Crystal record: BSiAsN4 (R3)

BSiAsN4 was derived from BSiPN4 (R3) by replacing P by As.

How was it computed?
VASP relaxed the cell in HSE06, with PBE PAW potentials (B, N, Si, As), a 520 eV cutoff, Gaussian smearing of 0.02 eV, 25% exact exchange screened at 0.2 1/Å, and energies, forces and stresses corrected to twice the k-points along each axis by r2SCAN's change. That geometry also served for RPA@r2SCAN (VASP). A copy was also relaxed with r2SCAN (VASP).

Computing times, on virtual CPUs of a shared Intel Xeon server
Method | k-points | One run
HSE06 (VASP) | 5×5×5 | 5.4 min on 12 CPUs
r2SCAN (VASP) | 7×7×7 | 2.4 min on 1 CPU
HSE03 (VASP) | 4×4×4 | 5.4 min on 2 CPUs
RPA@r2SCAN (VASP) | n/a | 32 min on 8 CPUs
HSE06+BSE (VASP) | 7×7×7 | 13 min on 16 CPUs
One run is the wall time to compute the 7-atom cell from scratch, at fixed geometry with those k-points, plus any analysis of its bands, orbitals and charges, which differs between methods. Semilocal runs correct the energies, forces and stresses of HSE06 (VASP) for a coarse k-mesh, and a single run's time leaves them out. The time of a method with +BSE in its name includes its semilocal bands and screening, but not the run whose gap it borrows. The RPA's time for a cell covers about twenty starts of its program, on the primitive cell and several k-meshes, which count as one run.

The RPA's numerical error is about 5 meV per atom in a crystal with a clear gap and 15 in one without, or at times three times that, so it doesn't resolve smaller differences.

Where are the atoms?
data_BSiAsN4
_symmetry_space_group_name_H-M 'R3'
_symmetry_Int_Tables_number 146
_cell_length_a 4.689
_cell_length_b 4.689
_cell_length_c 14.136
_cell_angle_alpha 90
_cell_angle_beta 90
_cell_angle_gamma 120
loop_
_atom_site_label
_atom_site_fract_x
_atom_site_fract_y
_atom_site_fract_z
B1 0 0 0.3839
N1 0 0 0.8858
N2 0.0293 0.3557 0.0501
Si1 0 0 0.0003
As1 0 0 0.7686

What does the calculation predict?
Property | HSE06 | r2SCAN | RPA@r2SCAN
Band gap (eV) | 5.41 | 4.39 | n/a
Formation energy (eV/atom) | −0.513 | −0.565 | −0.454
Volume per atom (Å³) | 12.82 | 12.90 | n/a
Harmonic-mean hole mass (m_e) | n/a | 1.31 | n/a

In HSE06 the gap is indirect. Excitons were added by the Bethe-Salpeter equation (HSE06+BSE, in VASP), on r2SCAN bands moved rigidly to the gap of HSE06. In tests, such excitons' binding energies lay 10 to 90% above those of published calculations. The ions are held still. In a polar crystal their screening weakens the real binding, at times severalfold if it is well under 1 eV. The equation's k-mesh and limited bands can put its refractive index 5% off, or 10% near the absorption edge. HSE06's gap is often 1 to 3 eV too narrow in a wide-gap crystal, and about 1 eV in a thin film, which puts the excitons too low by as much, and an index up to 15% too high. In HSE06+BSE, the lowest direct exciton's binding energy is 1.10 eV, the lowest bright exciton's energy is 4.56 eV and the mean refractive index at 589 nm is 2.03. The binding energy counts from the smallest direct gap, and that exciton is bright.

What is known of its stability?
At 0 K, the machine-learned potential PET-OMat-S finds no imaginary vibration in a supercell of 56 atoms.